Hf2S3Te (Pm)

The starting structure is that of HfS2 (P-3m1), with 1/4 of the S replaced by Te in one ordered arrangement.

Structure relaxed by HSE06+D3 in the program VASP. Also run on that structure: the hybrid HISS+SOC (our DFT code) and HLE17 (VASP). Relaxed separately: r2SCAN+D3(BJ) (our DFT code).

Computing times, on virtual CPUs of a shared AMD EPYC server
Method | k-points | One run
HSE06+D3 (VASP) | 3×4×3 | not given
r2SCAN+D3(BJ) (our DFT code) | 6×10×6 | 2 min on 1 CPU
HLE17 (VASP) | 6×10×6 | not given
r2SCAN+rVV10 (VASP) | 6×10×6 | not given
HISS+SOC (our DFT code) | 3×6×3 | 3.7 min on 4 CPUs
One run is the wall time to compute the 6-atom cell from scratch, at fixed geometry with those k-points, plus any analysis of its bands, orbitals and charges, which differs between methods. Semilocal runs correct the energies, forces and stresses of HSE06+D3 (VASP) for a coarse k-mesh, and a single run's time leaves them out.

The formation energy's elemental references include the S8 molecule. HSE06+D3 (VASP): In tests on layered crystals, this functional mostly had a layer's own lattice within 1%, but put the layers 2 to 3% too far apart. HISS is a doubly range-separated hybrid on PBE, with exact exchange only at middle range. HLE17 is the meta-GGA TPSS with its exchange raised by a quarter and its correlation halved, for band gaps. The HSE06+D3 k-mesh is coarse, which can put its gap about 0.05 eV off.

The crystal is monoclinic (Pm). Its primitive cell in POSCAR format:
Hf2S3Te
1.0
6.3995 0 0.0331
0 3.6978 0
0.0362 0 6.384
S Te Hf
3 1 2
Direct
0.7749 0 0.6712
0.2061 0 0.3321
0.7679 0.5 0.1665
0.2802 0.5 0.83
0.9836 0 0.0061
0.9873 0.5 0.4941

At 0 K, rVV10 in our DFT code finds no imaginary vibration at the zone centre.

Property | Method and value
Band gap (eV) | HSE06+D3 gives 0.41, r2SCAN+D3(BJ) gives 0.14, HISS+SOC gives 0.58, HLE17 gives 0.22
Formation energy (eV/atom) | r2SCAN+D3(BJ) gives −1.648
Volume per atom (Å³) | HSE06+D3 gives 25.18, r2SCAN+D3(BJ) gives 25.01

In HSE06+D3 the valence edge is mainly Te p and S p.